Crystal record: Bi5SbSeTe8 (Cm)

The starting structure is that of Bi2Te3 (R-3m), with 1/9 of the Te replaced by Se and 1/6 of the Bi replaced by Sb in one ordered arrangement.

Structure relaxed by PBE+D3(BJ) in a DFT program. Also run on that structure: r2SCAN+D4. Relaxed separately: the machine-learned potential MACE-MPA-0+D3(BJ).

Computing times, on virtual CPUs of a shared Intel Xeon (Granite Rapids) server
Method | k-points | One run
PBE+D3(BJ) | 5×3×5 | 2.1 min on 6 CPUs
r2SCAN+D4 | 5×3×5 | 4 min on 2 CPUs
MACE-MPA-0+D3(BJ) | n/a | under 1 s on 1 CPU
One run is the wall time to compute the 15-atom cell from scratch, at fixed geometry with those k-points, plus any analysis of its bands, orbitals and charges, which differs between methods.

Spin-orbit coupling is left out of the properties listed below, though the crystal holds Bi and Te.

The crystal is monoclinic (Cm). Its primitive cell in extended XYZ format, in Å:
15
Lattice="0 4.3368 0 -2.5018 0 10.0435 11.2681 -2.1684 0.0027" pbc="T T T"
Se 7.485 0 0.04
Sb 6.331 2.168 1.874
Te 5.151 0 3.586
Te 0.003 0 0.026
Te 0.032 0 6.31
Te 8.669 2.168 3.739
Te 1.295 2.168 10.04
Te 3.803 2.168 6.263
Te 1.207 2.168 3.718
Te 7.437 0 6.445
Bi 2.567 0 8.029
Bi 2.524 0 2.004
Bi 6.177 2.168 8.209
Bi -1.242 2.168 8.052
Bi 9.926 0 1.987

Sb has 2 Se at 3.07 and 4 Te at 2.99 to 3.15 Å.

Band gap (eV): PBE+D3(BJ) gives 0.14, r2SCAN+D4 gives 0.35
Formation energy (eV/atom): PBE+D3(BJ) gives −0.230, MACE-MPA-0+D3(BJ) gives −0.255
Volume per atom (Å³): PBE+D3(BJ) gives 32.72, MACE-MPA-0+D3(BJ) gives 32.94
Bulk modulus (GPa): MACE-MPA-0+D3(BJ) gives 37

The PBE+D3(BJ) gap is so narrow that the bands may be crossed or inverted.

At 0 K, MACE-MPA-0+D3(BJ) finds no imaginary vibration in a supercell of 60 atoms.